Relaxed structures: Ba4Hf3O10

Hydrostatic pressure was applied to Ba4Hf3O10. The atoms and the lattice relaxed at each pressure.

Ba4Hf3O10 (I4/mmm), relaxed in PBEsol (our DFT code):
{"group": "I4/mmm", "cell": {"a": 4.156, "c": 29.93}, "sites": [["Ba", "4e", 0, 0, 0.2963], ["Ba", "4e", 0, 0, 0.4311], ["Hf", "2a", 0, 0, 0], ["Hf", "4e", 0, 0, 0.1398], ["O", "4c", 0, 0.5, 0], ["O", "4e", 0, 0, 0.0695], ["O", "4e", 0, 0, 0.209], ["O", "8g", 0, 0.5, 0.1388]]}

Ba4Hf3O10 (I4/mmm), relaxed in r2SCAN+D3(BJ) (our DFT code):
{"group": "I4/mmm", "cell": {"a": 4.165, "c": 30.072}, "sites": [["Ba", "4e", 0, 0, 0.2962], ["Ba", "4e", 0, 0, 0.4312], ["Hf", "2a", 0, 0, 0], ["Hf", "4e", 0, 0, 0.1394], ["O", "4c", 0, 0.5, 0], ["O", "4e", 0, 0, 0.0693], ["O", "4e", 0, 0, 0.2084], ["O", "8g", 0, 0.5, 0.1386]]}

Ba4Hf3O10 (I4/mmm), relaxed in OFR2 (VASP):
{"group": "I4/mmm", "cell": {"a": 4.145, "c": 29.905}, "sites": [["Ba", "4e", 0, 0, 0.2963], ["Ba", "4e", 0, 0, 0.4312], ["Hf", "2a", 0, 0, 0], ["Hf", "4e", 0, 0, 0.1395], ["O", "4c", 0, 0.5, 0], ["O", "4e", 0, 0, 0.0694], ["O", "4e", 0, 0, 0.2086], ["O", "8g", 0, 0.5, 0.1386]]}

Ba4Hf3O10 (I4/mmm), at 2 GPa, relaxed in r2SCAN (our DFT code):
{"group": "I4/mmm", "cell": {"a": 4.158, "c": 30.011}, "sites": [["Ba", "4e", 0, 0, 0.2961], ["Ba", "4e", 0, 0, 0.4311], ["Hf", "2a", 0, 0, 0], ["Hf", "4e", 0, 0, 0.1395], ["O", "4c", 0, 0.5, 0], ["O", "4e", 0, 0, 0.0694], ["O", "4e", 0, 0, 0.2086], ["O", "8g", 0, 0.5, 0.1387]]}

Ba4Hf3O10 (I4/mmm), at 2 GPa, relaxed in PBEsol (our DFT code):
{"group": "I4/mmm", "cell": {"a": 4.138, "c": 29.78}, "sites": [["Ba", "4e", 0, 0, 0.2962], ["Ba", "4e", 0, 0, 0.431], ["Hf", "2a", 0, 0, 0], ["Hf", "4e", 0, 0, 0.14], ["O", "4c", 0, 0.5, 0], ["O", "4e", 0, 0, 0.0696], ["O", "4e", 0, 0, 0.2094], ["O", "8g", 0, 0.5, 0.1389]]}

Ba4Hf3O10 (I4/mmm), at 2 GPa, relaxed in r2SCAN+D3(BJ) (our DFT code):
{"group": "I4/mmm", "cell": {"a": 4.147, "c": 29.924}, "sites": [["Ba", "4e", 0, 0, 0.296], ["Ba", "4e", 0, 0, 0.4311], ["Hf", "2a", 0, 0, 0], ["Hf", "4e", 0, 0, 0.1396], ["O", "4c", 0, 0.5, 0], ["O", "4e", 0, 0, 0.0694], ["O", "4e", 0, 0, 0.2088], ["O", "8g", 0, 0.5, 0.1387]]}

Ba4Hf3O10 (I4/mmm), at 2 GPa, relaxed in OFR2 (VASP):
{"group": "I4/mmm", "cell": {"a": 4.128, "c": 29.76}, "sites": [["Ba", "4e", 0, 0, 0.2961], ["Ba", "4e", 0, 0, 0.4311], ["Hf", "2a", 0, 0, 0], ["Hf", "4e", 0, 0, 0.1397], ["O", "4c", 0, 0.5, 0], ["O", "4e", 0, 0, 0.0695], ["O", "4e", 0, 0, 0.209], ["O", "8g", 0, 0.5, 0.1387]]}

Ba4Hf3O10 (I4/mmm), at 4 GPa, relaxed in r2SCAN (our DFT code):
{"group": "I4/mmm", "cell": {"a": 4.141, "c": 29.871}, "sites": [["Ba", "4e", 0, 0, 0.2959], ["Ba", "4e", 0, 0, 0.4311], ["Hf", "2a", 0, 0, 0], ["Hf", "4e", 0, 0, 0.1397], ["O", "4c", 0, 0.5, 0], ["O", "4e", 0, 0, 0.0695], ["O", "4e", 0, 0, 0.2089], ["O", "8g", 0, 0.5, 0.1387]]}

Ba4Hf3O10 (I4/mmm), at 4 GPa, relaxed in PBEsol (our DFT code):
{"group": "I4/mmm", "cell": {"a": 4.122, "c": 29.642}, "sites": [["Ba", "4e", 0, 0, 0.296], ["Ba", "4e", 0, 0, 0.431], ["Hf", "2a", 0, 0, 0], ["Hf", "4e", 0, 0, 0.1401], ["O", "4c", 0, 0.5, 0], ["O", "4e", 0, 0, 0.0697], ["O", "4e", 0, 0, 0.2097], ["O", "8g", 0, 0.5, 0.139]]}

Ba4Hf3O10 (I4/mmm), at 4 GPa, relaxed in r2SCAN+D3(BJ) (our DFT code):
{"group": "I4/mmm", "cell": {"a": 4.131, "c": 29.788}, "sites": [["Ba", "4e", 0, 0, 0.2959], ["Ba", "4e", 0, 0, 0.431], ["Hf", "2a", 0, 0, 0], ["Hf", "4e", 0, 0, 0.1397], ["O", "4c", 0, 0.5, 0], ["O", "4e", 0, 0, 0.0695], ["O", "4e", 0, 0, 0.2091], ["O", "8g", 0, 0.5, 0.1388]]}

Ba4Hf3O10 (I4/mmm), at 4 GPa, relaxed in OFR2 (VASP):
{"group": "I4/mmm", "cell": {"a": 4.112, "c": 29.624}, "sites": [["Ba", "4e", 0, 0, 0.296], ["Ba", "4e", 0, 0, 0.431], ["Hf", "2a", 0, 0, 0], ["Hf", "4e", 0, 0, 0.1399], ["O", "4c", 0, 0.5, 0], ["O", "4e", 0, 0, 0.0696], ["O", "4e", 0, 0, 0.2094], ["O", "8g", 0, 0.5, 0.1388]]}

Ba4Hf3O10 (I4/mmm), at 8 GPa, relaxed in r2SCAN (our DFT code):
{"group": "I4/mmm", "cell": {"a": 4.11, "c": 29.618}, "sites": [["Ba", "4e", 0, 0, 0.2958], ["Ba", "4e", 0, 0, 0.4309], ["Hf", "2a", 0, 0, 0], ["Hf", "4e", 0, 0, 0.1399], ["O", "4c", 0, 0.5, 0], ["O", "4e", 0, 0, 0.0696], ["O", "4e", 0, 0, 0.2095], ["O", "8g", 0, 0.5, 0.1388]]}

Ba4Hf3O10 (I4/mmm), at 8 GPa, relaxed in PBEsol (our DFT code):
{"group": "I4/mmm", "cell": {"a": 4.091, "c": 29.392}, "sites": [["Ba", "4e", 0, 0, 0.2959], ["Ba", "4e", 0, 0, 0.4308], ["Hf", "2a", 0, 0, 0], ["Hf", "4e", 0, 0, 0.1403], ["O", "4c", 0, 0.5, 0], ["O", "4e", 0, 0, 0.0698], ["O", "4e", 0, 0, 0.2102], ["O", "8g", 0, 0.5, 0.139]]}

Ba4Hf3O10 (I4/mmm), at 8 GPa, relaxed in r2SCAN+D3(BJ) (our DFT code):
{"group": "I4/mmm", "cell": {"a": 4.101, "c": 29.541}, "sites": [["Ba", "4e", 0, 0, 0.2957], ["Ba", "4e", 0, 0, 0.4309], ["Hf", "2a", 0, 0, 0], ["Hf", "4e", 0, 0, 0.14], ["O", "4c", 0, 0.5, 0], ["O", "4e", 0, 0, 0.0697], ["O", "4e", 0, 0, 0.2097], ["O", "8g", 0, 0.5, 0.1388]]}

Ba4Hf3O10 (I4/mmm), at 8 GPa, relaxed in OFR2 (VASP):
{"group": "I4/mmm", "cell": {"a": 4.082, "c": 29.382}, "sites": [["Ba", "4e", 0, 0, 0.2959], ["Ba", "4e", 0, 0, 0.4309], ["Hf", "2a", 0, 0, 0], ["Hf", "4e", 0, 0, 0.1401], ["O", "4c", 0, 0.5, 0], ["O", "4e", 0, 0, 0.0697], ["O", "4e", 0, 0, 0.2099], ["O", "8g", 0, 0.5, 0.1389]]}
